Monoclinic V10InGa from first principles

This crystal was built from V5In (Cmmm) by replacing 50% of the In by Ga in an ordered pattern.

How was it computed?
r2SCAN: meta-GGA DFT, gave the structure
HSE06: hybrid DFT, relaxed for itself
PBEsol: plane-wave DFT, relaxed for itself
MACE-MPA-0: machine-learned potential, relaxed for itself

Computing times, on virtual CPUs of a shared AMD EPYC server
Method | k-points | One run
r2SCAN | 6×6×5 | 1.8 min on 1 CPU
PBEsol | 6×6×5 | 64 s on 1 CPU
r2SCAN+D3(BJ) | 6×6×5 | 77 s on 4 CPUs
HSE06 | 6×6×5 | 93 s on 6 CPUs
MACE-MPA-0 | n/a | under 1 s on 1 CPU
One run is the wall time to compute the 12-atom cell from scratch, at fixed geometry with those k-points, plus any analysis of its bands, orbitals and charges, which differs between methods.

HSE06 tends to make a metal's bands too wide and its moments too large, so a GGA is often nearer to measurement. The density of states is a broadened average over interpolated bands, and can be 20% or more from the value at the Fermi level itself.

What does the calculation predict?
Property | r2SCAN | HSE06 | PBEsol | MACE-MPA-0
Formation energy (eV/atom) | −0.057 | −0.098 | −0.033 | −0.004
Volume per atom (Å³) | 13.95 | 13.81 | 13.65 | 14.14
Bulk modulus (GPa) | n/a | 183 | 179 | 143
Density of states within 0.4 eV of E_F (states/eV per atom) | 0.90 | 0.55 | 0.98 | n/a
Shear modulus (GPa) | n/a | 82 | 71 | 59
Debye temperature from elasticity (K) | n/a | 476 | 445 | 407

It has no band gap in r2SCAN, and the states at the Fermi level are mainly V d. It has none in HSE06 either.

What is known of its stability?
At 0 K, r2SCAN finds no imaginary vibration at the zone centre. Its r2SCAN energy of mixing from V5In and V5Ga in the Cmmm structure is +10 meV/atom.

Where are the atoms?
data_V10InGa
_symmetry_space_group_name_H-M 'C2/m'
_symmetry_Int_Tables_number 12
_cell_length_a 8.743
_cell_length_b 6.195
_cell_length_c 6.558
_cell_angle_alpha 90
_cell_angle_beta 109.47
_cell_angle_gamma 90
loop_
_atom_site_label
_atom_site_fract_x
_atom_site_fract_y
_atom_site_fract_z
V1 0.25 0.25 0
V2 0.0911 0.2433 0.3643
V3 0.1672 0 0.6745
V4 0.33 0 0.3262
Ga1 0 0 0
In1 0 0.5 0